Relaxed structures: CoMnCTe

Films of CoMnCTe with (100) faces were cut to different thicknesses. Each has the bulk's composition, and bare surfaces. Indices refer to the conventional cell of the ordered crystal (Pmn21). The in-plane lattice was held at the bulk's, and all atoms relaxed.

The (100) surface of CoMnCTe (Pmn21), 4.4 Å film, spin-polarized, relaxed in PBEsol:
12
Lattice="6.7917 0 0 0 5.4353 0 0 0 15.9441" pbc="T T F"
Te 0.841 5.414 6.231
Mn 2.882 1.594 6.693
C 2.828 3.377 6.681
Co 5.26 0.584 6.785
C 3.842 0.474 7.972
Te 6.016 2.628 7.972
Co 1.503 3.567 7.972
Mn 3.922 4.004 7.972
Co 5.26 0.584 9.159
Mn 2.882 1.594 9.251
C 2.828 3.377 9.263
Te 0.841 5.414 9.713

The (100) surface of CoMnCTe (Pmn21), 7.4 Å film, spin-polarized, relaxed in PBEsol:
20
Lattice="6.7917 0 0 0 5.4353 0 0 0 18.8883" pbc="T T F"
Te 1.217 5.064 5.904
C 2.467 3.411 6.703
Mn 2.718 1.535 7.005
Te 5.847 2.74 7.519
Co 5.901 5.381 7.455
Mn 3.72 4.13 7.908
C 4.125 0.541 7.957
Co 1.326 3.645 8.146
Te 0.679 0.304 9.444
Co 5.138 1.113 9.444
Mn 2.906 1.814 9.444
C 2.704 3.666 9.444
Co 1.326 3.645 10.742
C 4.125 0.541 10.931
Mn 3.72 4.13 10.981
Te 5.847 2.74 11.369
Co 5.901 5.381 11.433
Mn 2.718 1.535 11.883
C 2.467 3.411 12.185
Te 1.217 5.064 12.985

The (100) surface of CoMnCTe (Pmn21), 8.8 Å film, spin-polarized, relaxed in PBEsol:
24
Lattice="6.7917 0 0 0 5.4353 0 0 0 20.3603" pbc="T T F"
Te 1.719 5.352 6.115
Te 6.448 2.587 7.075
Co 6.585 0.074 7.749
C 3.019 2.282 7.904
Co 1.814 3.672 7.875
C 4.805 0.072 8.028
Mn 3.046 0.42 8.184
Mn 4.342 3.66 8.288
Co 5.159 1.493 9.272
C 2.626 4.285 9.426
Te 0.854 0.874 9.828
Mn 2.835 2.406 9.812
Te 5.937 3.592 10.533
Mn 3.957 5.123 10.548
C 4.165 1.567 10.934
Co 1.632 4.21 11.088
Mn 2.449 0.943 12.073
Mn 3.746 3.138 12.176
C 1.987 2.79 12.332
Co 4.978 0.954 12.485
C 3.773 4.999 12.456
Co 0.206 2.792 12.612
Te 0.344 5.305 13.285
Te 5.073 2.635 14.245
